Relaxed structures: Cs3Rb2CuBiSb

In Cs3Rb2CuBiSb, every Bi atom was replaced by P or As. Each began in the structure of Cs3Rb2CuBiSb, and the atoms and the lattice relaxed within its symmetry.

Cs3Rb2CuSbP (R3m), relaxed in PBEsol (VASP):
{"group": "R3m", "cell": {"a": 6.104, "c": 27.527}, "sites": [["Cs", "3a", 0, 0, 0.0023], ["Cs", "3a", 0, 0, 0.1415], ["Cs", "3a", 0, 0, 0.8605], ["Cu", "3a", 0, 0, 0.4908], ["P", "3a", 0, 0, 0.4117], ["Rb", "3a", 0, 0, 0.2894], ["Rb", "3a", 0, 0, 0.7205], ["Sb", "3a", 0, 0, 0.5833]]}

Cs3Rb2CuSbP (R3m), relaxed in r2SCAN (VASP):
{"group": "R3m", "cell": {"a": 6.212, "c": 27.858}, "sites": [["Cs", "3a", 0, 0, 0.1406], ["Cs", "3a", 0, 0, 0.8575], ["Cs", "3a", 0, 0, 0.9976], ["Cu", "3a", 0, 0, 0.5093], ["P", "3a", 0, 0, 0.5876], ["Rb", "3a", 0, 0, 0.28], ["Rb", "3a", 0, 0, 0.7102], ["Sb", "3a", 0, 0, 0.4172]]}

Cs3Rb2CuSbAs (R3m), relaxed in PBEsol (VASP):
{"group": "R3m", "cell": {"a": 6.147, "c": 27.887}, "sites": [["As", "3a", 0, 0, 0.5882], ["Cs", "3a", 0, 0, 0.1397], ["Cs", "3a", 0, 0, 0.859], ["Cs", "3a", 0, 0, 0.9985], ["Cu", "3a", 0, 0, 0.5061], ["Rb", "3a", 0, 0, 0.2807], ["Rb", "3a", 0, 0, 0.7122], ["Sb", "3a", 0, 0, 0.4156]]}

Cs3Rb2CuSbAs (R3m), relaxed in r2SCAN (VASP):
{"group": "R3m", "cell": {"a": 6.25, "c": 28.198}, "sites": [["As", "3a", 0, 0, 0.5877], ["Cs", "3a", 0, 0, 0.1408], ["Cs", "3a", 0, 0, 0.8579], ["Cs", "3a", 0, 0, 0.9983], ["Cu", "3a", 0, 0, 0.5063], ["Rb", "3a", 0, 0, 0.2811], ["Rb", "3a", 0, 0, 0.7116], ["Sb", "3a", 0, 0, 0.4162]]}
